Relaxed structures: InSb

In InSb, one In atom in 16 was replaced by Na, Nb or Ru. All runs used one cell of 32 atoms, in which the atoms and the lattice relaxed.

InSb (F-43m), relaxed in vdW-DF3-opt2 (Quantum ESPRESSO):
{"group": "F-43m", "cell": {"a": 6.562}, "sites": [["In", "4a", 0, 0, 0], ["Sb", "4d", 0.25, 0.25, 0.75]]}

InSb (F-43m), relaxed in HSEsol (VASP):
{"group": "F-43m", "cell": {"a": 6.468}, "sites": [["In", "4a", 0, 0, 0], ["Sb", "4d", 0.25, 0.25, 0.75]]}

Na substituting for In in InSb (F-43m), 1 in 16, relaxed in r2SCAN (our DFT code):
{"group": "I-43m", "cell": {"a": 13.129}, "sites": [["In", "6b", 0, 0, 0.5], ["In", "24g", 0.0036, 0.2508, 0.7492], ["Na", "2a", 0, 0, 0], ["Sb", "8c", 0.1281, 0.1281, 0.8719], ["Sb", "24g", 0.1234, 0.1234, 0.373]]}

Na substituting for In in InSb (F-43m), 1 in 16, relaxed in PBEsol (our DFT code):
{"group": "I-43m", "cell": {"a": 13.068}, "sites": [["In", "6b", 0, 0, 0.5], ["In", "24g", 0.0034, 0.2511, 0.7489], ["Na", "2a", 0, 0, 0], ["Sb", "8c", 0.1283, 0.1283, 0.8717], ["Sb", "24g", 0.1234, 0.1234, 0.3728]]}

Na substituting for In in InSb (F-43m), 1 in 16, relaxed in vdW-DF3-opt2 (Quantum ESPRESSO):
{"group": "I-43m", "cell": {"a": 13.146}, "sites": [["In", "6b", 0, 0, 0.5], ["In", "24g", 0.0035, 0.2509, 0.7491], ["Na", "2a", 0, 0, 0], ["Sb", "8c", 0.1277, 0.1277, 0.8723], ["Sb", "24g", 0.1234, 0.1234, 0.3728]]}

Nb substituting for In in InSb (F-43m), 1 in 16, spin-polarized, relaxed in r2SCAN (our DFT code):
{"group": "I-43m", "cell": {"a": 13.09}, "sites": [["In", "6b", 0, 0, 0.5], ["In", "24g", 0.0005, 0.2496, 0.7504], ["Nb", "2a", 0, 0, 0], ["Sb", "8c", 0.122, 0.122, 0.878], ["Sb", "24g", 0.1251, 0.1251, 0.3748]]}

Nb substituting for In in InSb (F-43m), 1 in 16, spin-polarized, relaxed in PBEsol (our DFT code):
{"group": "I-43m", "cell": {"a": 13.026}, "sites": [["In", "6b", 0, 0, 0.5], ["In", "24g", 0.0002, 0.2494, 0.7506], ["Nb", "2a", 0, 0, 0], ["Sb", "8c", 0.1205, 0.1205, 0.8795], ["Sb", "24g", 0.1252, 0.3748, 0.6252]]}

Ru substituting for In in InSb (F-43m), 1 in 16, spin-polarized, relaxed in r2SCAN (our DFT code):
{"group": "I-43m", "cell": {"a": 13.025}, "sites": [["In", "6b", 0, 0, 0.5], ["In", "24g", 0.0003, 0.2468, 0.7532], ["Ru", "2a", 0, 0, 0], ["Sb", "8c", 0.1137, 0.1137, 0.8863], ["Sb", "24g", 0.1249, 0.3737, 0.6263]]}

Ru substituting for In in InSb (F-43m), 1 in 16, spin-polarized, relaxed in PBEsol (our DFT code):
{"group": "I-43m", "cell": {"a": 12.967}, "sites": [["In", "6b", 0, 0, 0.5], ["In", "24g", 0, 0.2467, 0.2467], ["Ru", "2a", 0, 0, 0], ["Sb", "8c", 0.1129, 0.1129, 0.8871], ["Sb", "24g", 0.1247, 0.3736, 0.6264]]}
